Crystal record: Fe5Ir7B3 (Pmma)

The starting structure is that of Ir7Zn5B3 (Pmma), with Zn replaced by Fe.

Method
VASP relaxed the atoms and the lattice in PBE, with PBE PAW potentials (B, Fe_pv, Ir), a 520 eV cutoff, Gaussian smearing of 0.1 eV and 3×10×2 k-points along the computed cell's own vectors. The spins are collinear and spin–orbit coupling is left out, so no moment has an orbital part. An atom's moment is the part within a sphere round it, so the atoms' moments needn't add up to the cell's. In a test, such moments on V to Ni lay typically 0.2 to 0.4 μB from measured ordered moments. In a test, a search of spin orders like the one below ended with antiparallel spins for three in four known antiferromagnets, and with parallel ones for seven in eight ferromagnets.

Computing times, on virtual CPUs of a shared Intel Xeon server
Method | k-points | Work | Runs | Total CPU time
PBE (VASP) | 3×10×2 | 1 cell of 30 atoms, relaxed | 6 | 13 h
A total includes any relaxation, mostly from another method's geometry, and further runs for band edges, spin states, other properties or references, whose cells and meshes can differ.

The PBE formation energy is against the pure elements, each relaxed by the same method, and has no fitted corrections. In a test on known compounds, such values lay typically 0.05 eV per atom from measured enthalpies, and over 0.18 in one case of ten. It doesn't show whether the crystal is stable against other compounds.

Structure
The crystal is orthorhombic (Pmma). Its 30-atom cell in JSON:
{"lattice_angstrom": [[11.2513, 0.0, 0.0], [0.0, 2.8104, 0.0], [0.0, 0.0, 11.702]], "species": ["B", "B", "B", "B", "B", "B", "Fe", "Fe", "Fe", "Fe", "Fe", "Fe", "Fe", "Fe", "Fe", "Fe", "Ir", "Ir", "Ir", "Ir", "Ir", "Ir", "Ir", "Ir", "Ir", "Ir", "Ir", "Ir", "Ir", "Ir"], "fractional": [[0.25, 0.5, 0.9665], [0.75, 0.5, 0.0335], [0.3796, 0.5, 0.4098], [0.6204, 0.5, 0.5902], [0.1204, 0.5, 0.4098], [0.8796, 0.5, 0.5902], [0.25, 0.5, 0.1888], [0.75, 0.5, 0.8112], [0.9447, 0.5, 0.1398], [0.0553, 0.5, 0.8602], [0.5553, 0.5, 0.1398], [0.4447, 0.5, 0.8602], [0.8687, 0.5, 0.3418], [0.1313, 0.5, 0.6582], [0.6313, 0.5, 0.3418], [0.3687, 0.5, 0.6582], [0.5, 0.0, 0.5], [0.0, 0.0, 0.5], [0.25, 0.0, 0.8202], [0.75, 0.0, 0.1798], [0.25, 0.0, 0.4833], [0.75, 0.0, 0.5167], [0.3788, 0.0, 0.041], [0.6212, 0.0, 0.959], [0.1212, 0.0, 0.041], [0.8788, 0.0, 0.959], [0.4211, 0.0, 0.2767], [0.5789, 0.0, 0.7233], [0.0789, 0.0, 0.2767], [0.9211, 0.0, 0.7233]]}

Spin moments in μB, in the same order of atoms:
PBE: 0.01 −0.01 0.00 0.00 0.00 0.00 2.97 −2.97 2.85 −2.85 2.85 −2.85 2.94 −2.94 2.94 −2.94 0.00 0.00 −0.35 0.35 −0.10 0.10 0.12 −0.12 0.12 −0.12 0.32 −0.32 0.32 −0.32

Results
Property | Method and value
Net spin moment of the 30-atom cell | PBE gives 0.00 μB
Formation energy | PBE gives −0.141 eV/atom
Volume | PBE gives 12.33 Å³ per atom

In PBE the state given has antiparallel spins that cancel, and no gap or one of under 0.1 eV. Its spins started with sizes of 3 μB on Fe. The crystal was first relaxed from a start with parallel spins, and two other patterns of signs were then tried at that geometry. The lower lay 5 meV per atom of Fe below the first state, so it was relaxed in its turn and is the one given. The first had parallel spins, with a net moment of 34.84 μB for this cell. So small a difference leaves the true order open. The relaxation kept the symmetry of the atoms and their starting spins. Any distortions of under 0.02 Å were then averaged out.